Relaxed structures: BaCoNiP2

In BaCoNiP2, every P atom was replaced by As or Sb. Each began in the structure of BaCoNiP2, and the atoms and the lattice relaxed within its symmetry.

BaCoNiAs2 (I-4m2), spin-polarized, relaxed in r2SCAN:
{"group": "I-4m2", "cell": {"a": 3.998, "c": 12.468}, "sites": [["As", "4e", 0, 0, 0.3479], ["Ba", "2a", 0, 0, 0], ["Co", "2d", 0, 0.5, 0.75], ["Ni", "2c", 0, 0.5, 0.25]]}

BaCoNiAs2 (I-4m2), spin-polarized, relaxed in PBEsol:
{"group": "I-4m2", "cell": {"a": 3.931, "c": 12.323}, "sites": [["As", "4e", 0, 0, 0.3494], ["Ba", "2a", 0, 0, 0], ["Co", "2d", 0, 0.5, 0.75], ["Ni", "2c", 0, 0.5, 0.25]]}

BaCoNiAs2 (I-4m2), spin-polarized, relaxed in HSE06 (doubtful: it relaxed to a cell whose proportions differ from the given one's by over 8%):
{"group": "I-4m2", "cell": {"a": 4.145, "c": 11.849}, "sites": [["As", "4e", 0, 0, 0.3477], ["Ba", "2a", 0, 0, 0], ["Co", "2d", 0, 0.5, 0.75], ["Ni", "2c", 0, 0.5, 0.25]]}

BaCoNiSb2 (I-4m2), spin-polarized, unstable to distortion according to a learned potential, relaxed in r2SCAN:
{"group": "I-4m2", "cell": {"a": 4.415, "c": 12.076}, "sites": [["Ba", "2a", 0, 0, 0], ["Co", "2d", 0, 0.5, 0.75], ["Ni", "2c", 0, 0.5, 0.25], ["Sb", "4e", 0, 0, 0.3531]]}

BaCoNiSb2 (I-4m2), spin-polarized, unstable to distortion according to a learned potential, relaxed in PBEsol:
{"group": "I-4m2", "cell": {"a": 4.421, "c": 11.266}, "sites": [["Ba", "2a", 0, 0, 0], ["Co", "2d", 0, 0.5, 0.75], ["Ni", "2c", 0, 0.5, 0.25], ["Sb", "4e", 0, 0, 0.3539]]}

BaCoNiSb2 (I-4m2), spin-polarized, unstable to distortion according to a learned potential, relaxed in HSE06 (doubtful: it relaxed to a cell whose proportions differ from the given one's by over 8%):
{"group": "I-4m2", "cell": {"a": 4.56, "c": 11.134}, "sites": [["Ba", "2a", 0, 0, 0], ["Co", "2d", 0, 0.5, 0.75], ["Ni", "2c", 0, 0.5, 0.25], ["Sb", "4e", 0, 0, 0.3601]]}

BaCoNiAs2 (I-4m2), held on the lattice of BaCoNiP2, spin-polarized, relaxed in r2SCAN:
{"group": "I-4m2", "cell": {"a": 3.821, "c": 12.397}, "sites": [["As", "4e", 0, 0, 0.3524], ["Ba", "2a", 0, 0, 0], ["Co", "2d", 0, 0.5, 0.75], ["Ni", "2c", 0, 0.5, 0.25]]}

BaCoNiAs2 (I-4m2), held on the lattice of BaCoNiP2, spin-polarized, relaxed in PBEsol:
{"group": "I-4m2", "cell": {"a": 3.786, "c": 12.135}, "sites": [["As", "4e", 0, 0, 0.355], ["Ba", "2a", 0, 0, 0], ["Co", "2d", 0, 0.5, 0.75], ["Ni", "2c", 0, 0.5, 0.25]]}

BaCoNiAs2 (I-4m2), held on the lattice of BaCoNiP2, spin-polarized, relaxed in HSE06:
{"group": "I-4m2", "cell": {"a": 3.882, "c": 12.007}, "sites": [["As", "4e", 0, 0, 0.3523], ["Ba", "2a", 0, 0, 0], ["Co", "2d", 0, 0.5, 0.75], ["Ni", "2c", 0, 0.5, 0.25]]}
